Computed properties of Li2VO3 (Cc)

Li2VO3 was modelled from Li2CrO3 (Cc) by replacing Cr by V.

How was it computed?
Structure relaxed by PBE in a DFT program. Relaxed separately: the machine-learned potential PET-OMat-S.

Computing times, on virtual CPUs of a shared Intel Xeon (Granite Rapids) server
Method | k-points | One run
PBE | 8×8×7 | 5 min on 2 CPUs
r2SCAN | 8×8×7 | 9 min on 2 CPUs
HSEsol | 5×5×4 | 7.9 min on 8 CPUs
PET-OMat-S | n/a | under 1 s on 1 CPU
One run is the wall time to compute the 12-atom cell from scratch, at fixed geometry with those k-points, plus any analysis of its bands, orbitals and charges, which differs between methods.

The relaxed crystal lies within 0.1 Å of the higher symmetry C2/c. In a test of crystals so near a higher symmetry, about one in twenty had stopped over 1 meV per atom short of its minimum. PBE often misses the gap of magnetic compounds like this one. The spins were started parallel, and another order may lie lower.

Where are the atoms?
data_Li2VO3
_symmetry_space_group_name_H-M 'Cc'
_symmetry_Int_Tables_number 9
_cell_length_a 5.196
_cell_length_b 8.496
_cell_length_c 5.023
_cell_angle_alpha 90
_cell_angle_beta 113.15
_cell_angle_gamma 90
loop_
_atom_site_label
_atom_site_fract_x
_atom_site_fract_y
_atom_site_fract_z
Li1 0.0084 0.2553 0.0085
Li2 0.0112 0.5797 0.0052
O1 0.289 0.4264 0.2454
O2 0.2581 0.75 0.2592
O3 0.2262 0.0732 0.2741
V1 0.0083 0.0916 0.5097

Li has 6 O at 1.97 to 2.36 Å; V has 6 O at 1.94 to 1.96 Å.

What is known of its stability?
At 0 K, PBE finds a vibration that is very soft or unstable.

What does the calculation predict?
Property | Method and value
Formation energy (eV/atom) | PBE gives −2.273
Spin moment per atom (μB) | PBE gives 0.17
Volume per atom (Å³) | PBE gives 8.49, PET-OMat-S gives 8.81
Bulk modulus (GPa) | PET-OMat-S gives 105
Highest TO phonon at Γ (cm⁻¹) | PBE gives 596, PET-OMat-S gives 693

It has no band gap in PBE.